KCdCl2Br (P4/mmm)

KCdCl2Br was built from CsCdCl2Br (P4/mmm) by replacing Cs by K.

HSE06: hybrid DFT (our DFT code), gave the structure
r2SCAN: meta-GGA DFT (our DFT code), relaxed for itself
PET-MAD-S 1.6: machine-learned potential, relaxed for itself
SCAN+rVV10: meta-GGA DFT (VASP), relaxed for itself

Computing times, on virtual CPUs of a shared AMD EPYC server
Method | k-points | One run
HSE06 (our DFT code) | 7×7×6 | 43 s on 4 CPUs
HSE06 (VASP) | 3×3×3 | not given
r2SCAN (our DFT code) | 7×7×6 | 29 s on 1 CPU
SCAN+rVV10 (VASP) | 7×7×6 | not given
rSCAN (VASP) | 7×7×6 | not given
r2SCANh (our DFT code) | 3×3×3 | 30 s on 1 CPU
PET-MAD-S 1.6 | n/a | under 1 s on 1 CPU
One run is the wall time to compute the 5-atom cell from scratch, at fixed geometry with those k-points, plus any analysis of its bands, orbitals and charges, which differs between methods. Semilocal runs correct the energies, forces and stresses of HSE06 (VASP) and r2SCANh (our DFT code) for a coarse k-mesh, and a single run's time leaves them out.

The formation energy's elemental references include the Br2 molecule. SCAN+rVV10 is the meta-GGA SCAN with nonlocal correlation for dispersion forces. SCAN+rVV10 typically makes a semiconductor's gap 0.8 eV too narrow.

Property | Method and value
Band gap (eV) | HSE06 gives 2.67, r2SCAN gives 2.13, SCAN+rVV10 gives 2.03
Formation energy (eV/atom) | HSE06 gives −1.489, r2SCAN gives −1.630, PET-MAD-S 1.6 gives −1.632, SCAN+rVV10 gives −1.634
Volume per atom (Å³) | HSE06 gives 30.03, r2SCAN gives 29.62, PET-MAD-S 1.6 gives 29.61, SCAN+rVV10 gives 29.05
Bulk modulus (GPa) | PET-MAD-S 1.6 gives 33
Harmonic-mean electron mass (m_e) | r2SCAN gives 0.248, SCAN+rVV10 gives 0.243
Shear modulus (GPa) | PET-MAD-S 1.6 gives 14

In HSE06 the gap is indirect; the conduction edge is mainly Cd s. All-electron LDA (VWN) in the program FLEUR disagrees on the band gap, giving 1.11 eV. Local-orbital LDA in the program CP2K disagrees on the band gap, giving 1.12 eV. The cohesive energies that follow leave out zero-point motion and spin-orbit coupling. Auxiliary-field quantum Monte Carlo (AFQMC, in our DFT code with VASP) gives a cohesive energy of 2.81 ± 0.11 eV/atom at the HSE06 geometry, while PBEsol gives 2.74, r2SCAN gives 2.76, Hartree-Fock gives 2.03 and the RPA on Hartree-Fock's orbitals gives 2.62.

At 0 K, local-orbital LDA in the program CP2K finds it unstable, with imaginary vibration at the zone centre (down to 64i cm⁻¹).

The crystal is tetragonal (P4/mmm). Its primitive cell in extended XYZ format, in Å:
5
Lattice="5.2058 0 0 0 5.2058 0 0 0 5.5398" pbc="T T T"
Cl 0 2.603 2.77
Cl 2.603 0 2.77
Br 2.603 2.603 0
Cd 2.603 2.603 2.77
K 0 0 0

Cd has 2 Br at 2.77 and 4 Cl at 2.60 Å.